Relaxed structures: Ge7Si

In Ge7Si, one Si atom in 4 was replaced by Al or Sb. All runs used one cell of 32 atoms, in which the atoms and the lattice relaxed.

Ge7Si (Pmn21), relaxed in r2SCAN:
{"group": "Pmn2_1", "cell": {"a": 3.974, "b": 13.11, "c": 6.882}, "sites": [["Ge", "2a", 0, 0.0933, 0.8369], ["Ge", "2a", 0, 0.3403, 0.1661], ["Ge", "2a", 0, 0.4069, 0.8337], ["Ge", "2a", 0, 0.5949, 0.8329], ["Ge", "2a", 0, 0.6563, 0.1672], ["Ge", "2a", 0, 0.8436, 0.1673], ["Ge", "2a", 0, 0.9049, 0.8297], ["Si", "2a", 0, 0.1554, 0.1662]]}

Ge7Si (Pmn21), relaxed in r2SCAN+rVV10:
{"group": "Pmn2_1", "cell": {"a": 3.961, "b": 13.072, "c": 6.859}, "sites": [["Ge", "2a", 0, 0.0933, 0.8369], ["Ge", "2a", 0, 0.3404, 0.1661], ["Ge", "2a", 0, 0.407, 0.8337], ["Ge", "2a", 0, 0.5948, 0.8329], ["Ge", "2a", 0, 0.6563, 0.1671], ["Ge", "2a", 0, 0.8436, 0.1673], ["Ge", "2a", 0, 0.905, 0.8298], ["Si", "2a", 0, 0.1555, 0.1662]]}

Al substituting for Si in Ge7Si (Pmn21), 1 in 4, relaxed in r2SCAN:
32
Lattice="-3.9869 0.0022 -6.875 3.9869 0.0022 -6.875 0 -13.1713 0.0041" pbc="T T T"
Ge 0 -11.915 -12.622
Ge 0 -7.837 -12.602
Ge 0 -5.366 -12.595
Ge 0 -1.223 -12.576
Ge -1.989 -7.804 -9.155
Ge 1.989 -7.804 -9.155
Ge -2.002 -5.348 -9.169
Ge 2.002 -5.348 -9.169
Ge -2.011 -1.223 -9.195
Ge 2.011 -1.223 -9.195
Ge -2.012 -11.94 -9.139
Ge 2.012 -11.94 -9.139
Al 0 -11.105 -8.031
Ge 0 -8.649 -8.018
Ge 0 -4.509 -8.027
Ge 0 -2.047 -8.026
Ge 0 -11.968 -5.743
Ge 0 -7.781 -5.732
Ge 0 -5.325 -5.712
Ge 0 -1.249 -5.682
Ge -1.966 -11.13 -4.571
Ge 1.966 -11.13 -4.571
Ge -1.982 -8.66 -4.581
Ge 1.982 -8.66 -4.581
Ge -2.002 -4.472 -4.586
Ge 2.002 -4.472 -4.586
Si -2 -2.054 -4.584
Si 2 -2.054 -4.584
Si 0 -11.145 -1.173
Ge 0 -8.705 -1.157
Ge 0 -4.519 -1.14
Ge 0 -2.07 -1.141

Al substituting for Si in Ge7Si (Pmn21), 1 in 4, relaxed in PBEsol:
32
Lattice="-3.9842 0.002 -6.8741 3.9842 0.002 -6.8741 0 -13.1521 0.0039" pbc="T T T"
Ge 0 -11.891 -12.622
Ge 0 -7.831 -12.602
Ge 0 -5.362 -12.595
Ge 0 -1.217 -12.573
Ge -1.988 -7.794 -9.155
Ge 1.988 -7.794 -9.155
Ge -2.001 -5.34 -9.17
Ge 2.001 -5.34 -9.17
Ge -2.009 -1.222 -9.194
Ge 2.009 -1.222 -9.194
Ge -2.009 -11.921 -9.137
Ge 2.009 -11.921 -9.137
Al 0 -11.089 -8.03
Ge 0 -8.635 -8.014
Ge 0 -4.503 -8.025
Ge 0 -2.041 -8.024
Ge 0 -11.952 -5.747
Ge 0 -7.768 -5.73
Ge 0 -5.314 -5.711
Ge 0 -1.251 -5.68
Ge -1.962 -11.117 -4.57
Ge 1.962 -11.117 -4.57
Ge -1.98 -8.65 -4.579
Ge 1.98 -8.65 -4.579
Ge -2.003 -4.462 -4.585
Ge 2.003 -4.462 -4.585
Si -2.001 -2.049 -4.583
Si 2.001 -2.049 -4.583
Si 0 -11.132 -1.174
Ge 0 -8.696 -1.158
Ge 0 -4.512 -1.138
Ge 0 -2.065 -1.139

Al substituting for Si in Ge7Si (Pmn21), 1 in 4, relaxed in r2SCAN+rVV10:
32
Lattice="-3.9731 0.0021 -6.8518 3.9731 0.0021 -6.8518 0 -13.1331 0.004" pbc="T T T"
Ge 0 -11.879 -12.579
Ge 0 -7.815 -12.561
Ge 0 -5.353 -12.553
Ge 0 -1.217 -12.533
Ge -2.003 -1.22 -9.163
Ge 2.003 -1.22 -9.163
Ge -2.004 -11.907 -9.108
Ge 2.004 -11.907 -9.108
Ge -1.983 -7.78 -9.124
Ge 1.983 -7.78 -9.124
Ge -1.995 -5.332 -9.139
Ge 1.995 -5.332 -9.139
Al 0 -11.07 -8.005
Ge 0 -8.622 -7.99
Ge 0 -4.496 -7.999
Ge 0 -2.042 -7.998
Ge 0 -11.934 -5.725
Ge 0 -7.758 -5.711
Ge 0 -5.31 -5.693
Ge 0 -1.245 -5.663
Ge -1.959 -11.097 -4.555
Ge 1.959 -11.097 -4.555
Ge -1.975 -8.636 -4.565
Ge 1.975 -8.636 -4.565
Ge -1.996 -4.459 -4.571
Ge 1.996 -4.459 -4.571
Si -1.994 -2.049 -4.569
Si 1.994 -2.049 -4.569
Si 0 -11.112 -1.169
Ge 0 -8.68 -1.154
Ge 0 -4.505 -1.135
Ge 0 -2.064 -1.136

Sb substituting for Si in Ge7Si (Pmn21), 1 in 4, relaxed in r2SCAN:
32
Lattice="-4.0345 -0.0069 -6.9486 4.0345 -0.0069 -6.9486 0 -13.1501 -0.013" pbc="T T T"
Ge 0 -11.949 -12.769
Ge 0 -7.819 -12.747
Ge 0 -5.343 -12.74
Ge 0 -1.281 -12.709
Ge -2.186 -11.984 -9.337
Ge 2.186 -11.984 -9.337
Ge -2.044 -7.802 -9.282
Ge 2.044 -7.802 -9.282
Ge -2.022 -5.326 -9.275
Ge 2.022 -5.326 -9.275
Ge -2.043 -1.292 -9.302
Ge 2.043 -1.292 -9.302
Sb 0 -11.131 -8.122
Ge 0 -8.48 -8.108
Ge 0 -4.519 -8.122
Ge 0 -2.034 -8.122
Ge 0 -7.77 -5.764
Ge 0 -5.295 -5.788
Ge 0 -1.316 -5.746
Ge 0 -12.006 -5.64
Ge -2.03 -11.086 -4.659
Ge 2.03 -11.086 -4.659
Ge -2.018 -8.618 -4.645
Ge 2.018 -8.618 -4.645
Ge -2.025 -4.487 -4.644
Ge 2.025 -4.487 -4.644
Si -2.025 -2.062 -4.638
Si 2.025 -2.062 -4.638
Ge 0 -8.662 -1.162
Ge 0 -4.533 -1.163
Si 0 -11.096 -1.15
Ge 0 -2.075 -1.149

Sb substituting for Si in Ge7Si (Pmn21), 1 in 4, relaxed in PBEsol:
32
Lattice="-4.0329 -0.007 -6.9476 4.0329 -0.007 -6.9476 0 -13.1223 -0.0133" pbc="T T T"
Ge 0 -11.927 -12.77
Ge 0 -7.799 -12.743
Ge 0 -5.327 -12.741
Ge 0 -1.284 -12.707
Ge -2.188 -11.958 -9.338
Ge 2.188 -11.958 -9.338
Ge -2.043 -7.788 -9.279
Ge 2.043 -7.788 -9.279
Ge -2.02 -5.313 -9.275
Ge 2.02 -5.313 -9.275
Ge -2.043 -1.292 -9.303
Ge 2.043 -1.292 -9.303
Sb 0 -11.118 -8.114
Ge 0 -8.466 -8.106
Ge 0 -4.509 -8.123
Ge 0 -2.026 -8.124
Ge 0 -7.753 -5.763
Ge 0 -5.279 -5.789
Ge 0 -1.321 -5.746
Ge 0 -11.986 -5.627
Ge -2.034 -11.06 -4.661
Ge 2.034 -11.06 -4.661
Ge -2.018 -8.595 -4.644
Ge 2.018 -8.595 -4.644
Ge -2.025 -4.478 -4.645
Ge 2.025 -4.478 -4.645
Si -2.024 -2.057 -4.638
Si 2.024 -2.057 -4.638
Ge 0 -8.641 -1.157
Ge 0 -4.526 -1.166
Si 0 -11.071 -1.146
Ge 0 -2.069 -1.149

Sb substituting for Si in Ge7Si (Pmn21), 1 in 4, relaxed in r2SCAN+rVV10:
32
Lattice="-4.0164 -0.0059 -6.9226 4.0164 -0.0059 -6.9226 0 -13.0873 -0.0111" pbc="T T T"
Ge 0 -11.891 -12.723
Ge 0 -7.779 -12.697
Ge 0 -5.315 -12.691
Ge 0 -1.273 -12.662
Ge -2.177 -11.925 -9.303
Ge 2.177 -11.925 -9.303
Ge -2.033 -1.284 -9.268
Ge 2.033 -1.284 -9.268
Ge -2.035 -7.764 -9.245
Ge 2.035 -7.764 -9.245
Ge -2.012 -5.298 -9.239
Ge 2.012 -5.298 -9.239
Sb 0 -11.08 -8.088
Ge 0 -8.441 -8.077
Ge 0 -4.494 -8.09
Ge 0 -2.02 -8.091
Ge 0 -5.269 -5.765
Ge 0 -7.733 -5.741
Ge 0 -1.308 -5.725
Ge 0 -11.948 -5.614
Ge -2.024 -11.034 -4.642
Ge 2.024 -11.034 -4.642
Ge -2.009 -8.578 -4.625
Ge 2.009 -8.578 -4.625
Ge -2.016 -4.465 -4.624
Ge 2.016 -4.465 -4.624
Si -2.016 -2.05 -4.621
Si 2.016 -2.05 -4.621
Ge 0 -8.622 -1.155
Ge 0 -4.51 -1.157
Si 0 -11.043 -1.143
Ge 0 -2.063 -1.144
